Relaxed structures: Ru5Co

Biaxial strain was applied to Ru5Co in the (0001) plane. Positive strain is tensile. The atoms and the rest of the lattice relaxed, so that the only stress is the imposed one.

Ru5Co (P-3m1), spin-polarized, relaxed in PBE (VASP):
{"group": "P-3m1", "cell": {"a": 2.704, "c": 25.265}, "sites": [["Co", "2d", "1/3", "2/3", 0.1223], ["Ru", "2d", "1/3", "2/3", 0.287], ["Ru", "2d", "1/3", "2/3", 0.4575], ["Ru", "2d", "1/3", "2/3", 0.6277], ["Ru", "2d", "1/3", "2/3", 0.7971], ["Ru", "2d", "1/3", "2/3", 0.9583]]}

Ru5Co (P-3m1), -3% biaxial strain in the (0001) plane, spin-polarized, relaxed in PBE (VASP):
{"group": "P-3m1", "cell": {"a": 2.623, "c": 25.691}, "sites": [["Co", "2d", "1/3", "2/3", 0.1224], ["Ru", "2d", "1/3", "2/3", 0.2873], ["Ru", "2d", "1/3", "2/3", 0.4576], ["Ru", "2d", "1/3", "2/3", 0.6276], ["Ru", "2d", "1/3", "2/3", 0.797], ["Ru", "2d", "1/3", "2/3", 0.9581]]}

Ru5Co (P-3m1), -1.5% biaxial strain in the (0001) plane, spin-polarized, relaxed in PBE (VASP):
{"group": "P-3m1", "cell": {"a": 2.663, "c": 25.47}, "sites": [["Co", "2d", "1/3", "2/3", 0.1224], ["Ru", "2d", "1/3", "2/3", 0.2872], ["Ru", "2d", "1/3", "2/3", 0.4576], ["Ru", "2d", "1/3", "2/3", 0.6276], ["Ru", "2d", "1/3", "2/3", 0.797], ["Ru", "2d", "1/3", "2/3", 0.9582]]}

Ru5Co (P-3m1), +1.5% biaxial strain in the (0001) plane, spin-polarized, relaxed in PBE (VASP):
{"group": "P-3m1", "cell": {"a": 2.745, "c": 25.055}, "sites": [["Co", "2d", "1/3", "2/3", 0.1222], ["Ru", "2d", "1/3", "2/3", 0.2868], ["Ru", "2d", "1/3", "2/3", 0.4575], ["Ru", "2d", "1/3", "2/3", 0.6278], ["Ru", "2d", "1/3", "2/3", 0.7973], ["Ru", "2d", "1/3", "2/3", 0.9584]]}

Ru5Co (P-3m1), +3% biaxial strain in the (0001) plane, spin-polarized, relaxed in PBE (VASP):
{"group": "P-3m1", "cell": {"a": 2.785, "c": 24.83}, "sites": [["Co", "2d", "1/3", "2/3", 0.122], ["Ru", "2d", "1/3", "2/3", 0.2865], ["Ru", "2d", "1/3", "2/3", 0.4574], ["Ru", "2d", "1/3", "2/3", 0.6279], ["Ru", "2d", "1/3", "2/3", 0.7976], ["Ru", "2d", "1/3", "2/3", 0.9584]]}

Ru5Co (P-3m1), +3% biaxial strain in the (0001) plane, other dimensions held, spin-polarized, relaxed in PBE (VASP):
{"group": "P-3m1", "cell": {"a": 2.785, "c": 25.265}, "sites": [["Co", "2d", "1/3", "2/3", 0.1224], ["Ru", "2d", "1/3", "2/3", 0.2871], ["Ru", "2d", "1/3", "2/3", 0.4576], ["Ru", "2d", "1/3", "2/3", 0.6275], ["Ru", "2d", "1/3", "2/3", 0.7966], ["Ru", "2d", "1/3", "2/3", 0.9587]]}
